Computed properties of CsLiAg4Bi2 (P3m1)

This crystal was derived from CsNa5Bi2 (P3m1) by replacing 20% of the Na by Li in an ordered pattern, then replacing Na by Ag.

How was it computed?
r2SCAN: meta-GGA DFT (VASP), gave the structure
PBEsol: plane-wave DFT (GPAW), relaxed for itself
MACE-MPA-0: machine-learned potential, relaxed for itself

Computing times, on virtual CPUs of a shared AMD EPYC server
Method | k-points | One run
r2SCAN (VASP) | 8×8×3 | not given
PBEsol (GPAW) | 8×8×3 | 2.4 min on 2 CPUs
HSE06 (VASP) | 4×4×2 | not given
HSEsol (VASP) | 4×4×2 | not given
MACE-MPA-0 | n/a | under 1 s on 1 CPU
One run is the wall time to compute the 8-atom cell from scratch, at fixed geometry with those k-points, plus any analysis of its bands, orbitals and charges, which differs between methods.

A machine-learned potential finds that this structure, once disturbed, distorts and gains at least 30 meV per atom. The density of states is a broadened average over interpolated bands, and can be 20% or more from the value at the Fermi level itself.

Where are the atoms?
data_CsLiAg4Bi2
_symmetry_space_group_name_H-M 'P3m1'
_symmetry_Int_Tables_number 156
_cell_length_a 4.849
_cell_length_b 4.849
_cell_length_c 11.268
_cell_angle_alpha 90
_cell_angle_beta 90
_cell_angle_gamma 120
loop_
_atom_site_label
_atom_site_fract_x
_atom_site_fract_y
_atom_site_fract_z
Li1 0 0 0.364
Ag1 0.3333 0.6667 0.4748
Ag2 0.3333 0.6667 0.7169
Ag3 0.6667 0.3333 0.2846
Ag4 0.6667 0.3333 0.5423
Cs1 0 0 0.9946
Bi1 0 0 0.6467
Bi2 0.3333 0.6667 0.2289

What is known of its stability?
At 0 K, MACE-MPA-0 finds almost no stiffness against one strain.

What does the calculation predict?
Property | Method and value
Formation energy (eV/atom) | r2SCAN gives −0.117, PBEsol gives −0.089, MACE-MPA-0 gives −0.113
Volume per atom (Å³) | r2SCAN gives 28.68, PBEsol gives 27.39, MACE-MPA-0 gives 29.54
Density of states at E_F (states/eV per atom) | r2SCAN gives 0.27, PBEsol gives 0.34

It has no band gap in r2SCAN.